Relaxed structures: NiAuSn8

In NiAuSn8, every Au atom was replaced by Cu, Pd or Ag. Each began in the structure of NiAuSn8, and the atoms and the lattice relaxed within its symmetry.

NiAuSn8 (C222), relaxed in vdW-DF-cx (SIESTA):
{"group": "C222", "cell": {"a": 6.48, "b": 11.571, "c": 6.496}, "sites": [["Au", "2c", 0, 0.5, 0.5], ["Ni", "2a", 0, 0, 0], ["Sn", "8l", 0.1536, 0.1285, 0.6817], ["Sn", "8l", 0.1789, 0.3757, 0.1575]]}

NiCuSn8 (C222), relaxed in vdW-DF-cx (SIESTA):
{"group": "C222", "cell": {"a": 6.354, "b": 11.673, "c": 6.349}, "sites": [["Cu", "2c", 0, 0.5, 0.5], ["Ni", "2a", 0, 0, 0], ["Sn", "8l", 0.1687, 0.1266, 0.6814], ["Sn", "8l", 0.179, 0.3752, 0.1723]]}

NiPdSn8 (C222), relaxed in vdW-DF-cx (SIESTA):
{"group": "C222", "cell": {"a": 6.412, "b": 11.597, "c": 6.375}, "sites": [["Ni", "2a", 0, 0, 0], ["Pd", "2c", 0, 0.5, 0.5], ["Sn", "8l", 0.1658, 0.1263, 0.6798], ["Sn", "8l", 0.1794, 0.3753, 0.1676]]}

NiAgSn8 (C222), relaxed in vdW-DF-cx (SIESTA):
{"group": "C222", "cell": {"a": 6.499, "b": 11.589, "c": 6.501}, "sites": [["Ag", "2c", 0, 0.5, 0.5], ["Ni", "2a", 0, 0, 0], ["Sn", "8l", 0.1534, 0.1287, 0.6838], ["Sn", "8l", 0.1805, 0.3755, 0.1583]]}
